Computed properties of Nb3W3Mo3MnFe2 (Imm2)

This crystal was derived from NbWCrMn (F-43m) by replacing Cr by Mo, then replacing 66.7% of the Mn by Fe in an ordered pattern.

The geometry is from r2SCAN (500 eV cutoff) under symmetry constraints. Values from the hybrid HSE06, PBEsol and the machine-learned potential SevenNet-0 follow a separate relaxation.

Computing times, on virtual CPUs of a shared AMD EPYC server
Method | k-points | One run
r2SCAN | 8×8×8 | 4.5 min on 8 CPUs
PBEsol | 8×8×8 | 2.9 min on 2 CPUs
r2SCAN (second run) | 8×8×8 | 3.9 min on 2 CPUs
HSE06 | 8×8×8 | 5 min on 16 CPUs
SevenNet-0 | n/a | under 1 s on 1 CPU
PBEsol+DMFT (w2dynamics) | 8×8×8 | not given
One run is the wall time to compute the 12-atom cell from scratch, at fixed geometry with those k-points, plus any analysis of its bands, orbitals and charges, which differs between methods. DMFT's k-points and times are for primitive cells, which can have fewer atoms, and one run covers its bands and all the iterations of its loop.

r2SCAN tends to overstate a metal's moments. The formation energy's elemental references include antiferromagnetic fcc Mn. HSE06 tends to make a metal's bands too wide and its moments too large, so a GGA is often nearer to measurement. The density of states is a broadened average over interpolated bands, and can be 20% or more from the value at the Fermi level itself. Bulk Nb3W3Mo3MnFe2 was computed with parallel spins. At its relaxed geometry under PBEsol, the lower of two antiparallel starts ends about 20 meV per magnetic atom higher, and no other order was tried. That test may not hold for r2SCAN, which finds much larger moments.

data_Nb3W3Mo3MnFe2
_symmetry_space_group_name_H-M 'Imm2'
_symmetry_Int_Tables_number 44
_cell_length_a 4.414
_cell_length_b 13.235
_cell_length_c 6.237
_cell_angle_alpha 90
_cell_angle_beta 90
_cell_angle_gamma 90
loop_
_atom_site_label
_atom_site_fract_x
_atom_site_fract_y
_atom_site_fract_z
Mo1 0.5 0 0.2501
Mo2 0 0.1673 0.75
Mn1 0 0.5 0.2498
Fe1 0 0.1659 0.2505
Nb1 0 0 0.9989
Nb2 0 0.3336 0.0001
W1 0 0 0.5037
W2 0 0.3347 0.4982

Formation energy (eV/atom): PBEsol gives 0.006, SevenNet-0 gives −0.033
Spin moment per atom (μB): HSE06 gives 0.47, PBEsol gives 0.16
Volume per atom (Å³): PBEsol gives 14.69, SevenNet-0 gives 15.33
Bulk modulus (GPa): SevenNet-0 gives 229
Density of states within 0.4 eV of E_F (states/eV per atom): HSE06 gives 0.58, PBEsol gives 0.75

Dynamical mean-field theory (PBEsol+DMFT in w2dynamics; U = 6.6 eV and J = 0.82 eV on Fe d; U = 6 eV and J = 0.76 eV on Mn d; U = 3.2 eV and J = 0.53 eV on Mo d; U = 3 eV and J = 0.48 eV on Nb d) describes the paramagnet at 600 K. Such results depend on U and J. The paramagnet is a metal whose quasiparticles are damped, so its mass enhancement is rough. It has a mass enhancement of 1.8 and unscreened d moments of up to 1.0 μB.

At 0 K, r2SCAN finds no imaginary vibration at the zone centre. In r2SCAN it is unstable against its elements.